Relaxed structures from a DFT study of interstitial H in LaAlO3 (R-3c)

They can include metastable forms and reference structures, such as a clean host or a free molecule. Learned potentials proposed many of the starting structures, and made any amorphous part.

A periodic cell (Al16HLa16O48, charge -1), relaxed in DD-RSH-CAM:
81
Lattice="-5.3688 3.0997 8.7405 -5.3688 -3.0997 -8.7405 0 -6.1993 8.7405" pbc="T T T"
La -5.38 -3.105 -5.457
O -5.297 -4.58 -3.398
O -4.137 -2.147 -3.291
O -6.829 -2.41 -3.217
Al -5.37 -3.104 -2.19
O -3.904 -3.984 -1.314
La -5.337 -6.181 -1.091
O -6.611 -4.06 -1.102
La -8.046 -1.555 -1.103
La -2.632 -1.564 -1.129
O -5.62 -1.535 -1.119
Al -5.367 -9.296 0.003
H -4.024 -2.35 0.001
Al -5.374 -0.001 0.001
O -5.262 -7.675 0.993
O -7.972 -3.024 0.994
O -4.124 -5.242 1.085
La -5.436 -3.092 1.14
O -2.42 -3.12 1.12
O -6.821 -0.592 1.095
O -1.441 -0.589 1.105
O -6.82 -5.479 1.181
O -9.511 -0.827 1.189
O -4.143 -0.68 1.299
Al -5.367 -6.198 2.182
Al -2.682 -1.551 2.188
Al -8.067 -1.539 2.186
O -3.914 -6.904 3.182
La -2.671 -4.642 3.244
O -6.616 -2.249 3.209
O -1.228 -2.241 3.22
O -6.607 -7.15 3.273
La -8.038 -4.66 3.271
O -9.29 -2.515 3.277
O -3.92 -2.505 3.286
La -5.356 -0.006 3.284
O -5.473 -4.71 3.365
O -8.174 -0.058 3.359
O -2.764 -0.072 3.395
Al -2.688 -7.749 4.36
Al -5.366 -3.103 4.381
Al -0.006 -3.094 4.371
Al -2.68 1.542 4.369
O -7.948 -6.133 5.369
O -2.583 -6.142 5.375
O -5.249 -1.493 5.379
La -5.381 -6.208 5.493
O -6.816 -3.695 5.459
O -1.445 -3.704 5.466
La -2.674 -1.55 5.455
La -8.066 -1.549 5.453
O -6.811 0.696 5.535
O -4.135 0.965 5.462
O -9.505 -3.933 5.554
O -4.138 -3.945 5.556
Al -2.686 -4.653 6.557
Al -8.05 -4.649 6.562
Al -5.359 -0.013 6.554
O -3.91 -0.724 7.549
O -9.299 -5.615 7.638
O -1.235 -5.373 7.56
O -6.607 -5.33 7.566
O -6.599 -0.967 7.645
O -3.931 -5.604 7.652
O -2.79 -3.174 7.744
La -5.37 -3.113 7.654
O -5.456 1.471 7.746
O -8.137 -3.2 7.759
Al -8.048 -1.554 8.738
Al -2.688 -1.556 8.736
O -5.283 -4.559 9.725
La -2.713 -4.67 9.829
La -8.054 -4.643 9.827
O -4.125 -2.142 9.838
La -5.375 0.003 9.843
O -6.817 -2.429 9.914
Al -5.373 -3.104 10.919
O -3.917 -3.818 11.924
O -6.603 -4.06 12.025
O -5.474 -1.618 12.11
La -5.39 -3.093 14.212

A periodic cell (Al16HLa16O48, net moment 1 μB), relaxed in DD-RSH-CAM:
81
Lattice="-5.3688 3.0997 8.7405 -5.3688 -3.0997 -8.7405 0 -6.1993 8.7405" pbc="T T T"
La -5.38 -3.099 -5.458
O -5.295 -4.566 -3.386
O -4.134 -2.129 -3.284
O -6.824 -2.37 -3.191
Al -5.37 -3.092 -2.186
O -3.9 -3.922 -1.277
La -2.62 -1.468 -1.166
La -5.353 -6.18 -1.093
O -6.613 -4.05 -1.089
La -8.046 -1.55 -1.105
O -5.496 -1.611 -1.019
Al -5.366 -9.286 0.002
H -3.774 -2.776 0.043
Al -5.364 -0.019 0.002
O -5.272 -7.661 0.986
O -7.992 -3.025 1.005
O -4.137 -5.214 1.085
O -2.47 -3.078 1.06
O -6.819 -0.611 1.101
O -1.448 -0.577 1.091
O -6.83 -5.458 1.193
La -5.513 -3.1 1.175
O -9.513 -0.812 1.189
O -4.134 -0.803 1.21
Al -5.37 -6.189 2.18
Al -8.085 -1.531 2.195
Al -2.689 -1.54 2.184
O -3.919 -6.899 3.178
O -6.635 -2.261 3.212
O -1.243 -2.248 3.199
O -6.613 -7.147 3.274
La -8.071 -4.657 3.29
La -2.685 -4.639 3.255
O -9.307 -2.497 3.278
O -3.935 -2.502 3.274
La -5.357 0.003 3.276
O -5.486 -4.702 3.368
O -8.17 -0.054 3.366
O -2.786 -0.059 3.375
Al -2.69 -7.741 4.357
Al -5.37 -3.096 4.386
Al -0.011 -3.084 4.37
O -7.961 -6.123 5.364
O -2.581 -6.132 5.375
O -5.264 -1.478 5.366
La -5.381 -6.193 5.468
O -6.81 -3.696 5.475
O -1.447 -3.689 5.461
La -8.055 -1.542 5.452
La -2.684 -1.537 5.458
O -6.816 0.723 5.549
O -4.132 0.964 5.463
O -9.503 -3.917 5.555
O -4.133 -3.927 5.551
Al -2.684 -4.63 6.547
Al -8.053 -4.649 6.563
Al -5.366 -0.007 6.554
O -1.24 -5.377 7.547
O -3.917 -0.72 7.55
O -9.298 -5.61 7.641
O -3.926 -5.594 7.642
O -6.607 -5.382 7.558
O -6.599 -0.974 7.645
O -2.782 -3.167 7.742
La -5.368 -3.118 7.651
O -5.469 1.484 7.739
O -8.142 -3.198 7.761
Al -8.035 -1.58 8.735
Al -2.7 -1.555 8.732
O -5.272 -4.59 9.741
La -8.056 -4.652 9.835
La -2.699 -4.644 9.835
O -4.136 -2.151 9.828
La -5.365 0.01 9.832
O -6.821 -2.413 9.921
Al -5.378 -3.103 10.92
O -3.925 -3.813 11.927
O -6.608 -4.056 12.021
O -5.473 -1.61 12.107
Al -2.687 -4.646 13.11
La -5.367 -3.084 14.195
